Crystal record: CoAuZn3 (P3m1)

CoAuZn3 was modelled from CoAuAl3 (P3m1; itself made from Al3Ni2 by substitution) by replacing Al by Zn.

VASP relaxed the cell in LDA, with PBE PAW potentials (Co, Zn, Au), a 450 eV cutoff, Gaussian smearing of 0.1 eV. A copy was also relaxed with the machine-learned potential MACE-MPA-0.

Computing times, on virtual CPUs of a shared server
Method | k-points | One run
LDA (VASP) | 10×10×7 | not given
r2SCAN (Quantum ESPRESSO) | 10×10×7 | 8 min on 8 CPUs
MACE-MPA-0 | n/a | under 1 s on 1 CPU
One run is the wall time to compute the 5-atom cell from scratch, at fixed geometry with those k-points, plus any analysis of its bands, orbitals and charges, which differs between methods.

The density of states is a broadened average over interpolated bands, and can be 20% or more from the value at the Fermi level itself. The properties listed below are for a state with no moment on Co.

data_CoAuZn3
_symmetry_space_group_name_H-M 'P3m1'
_symmetry_Int_Tables_number 156
_cell_length_a 4.065
_cell_length_b 4.065
_cell_length_c 5.032
_cell_angle_alpha 90
_cell_angle_beta 90
_cell_angle_gamma 120
loop_
_atom_site_label
_atom_site_fract_x
_atom_site_fract_y
_atom_site_fract_z
Zn1 0 0 0.097
Zn2 0.3333 0.6667 0.3452
Zn3 0.6667 0.3333 0.5991
Co1 0.6667 0.3333 0.1163
Au1 0.3333 0.6667 0.8424

At 0 K, MACE-MPA-0 finds no imaginary vibration in a supercell of 40 atoms.

Method | Formation energy (eV/atom) | Volume per atom (Å³) | Bulk modulus (GPa) | Density of states at E_F (states/eV per atom)
LDA | −0.035 | 14.40 | n/a | 0.61
MACE-MPA-0 | −0.022 | 15.80 | 96 | n/a

It has no band gap in LDA, and the states at the Fermi level are mainly Co d.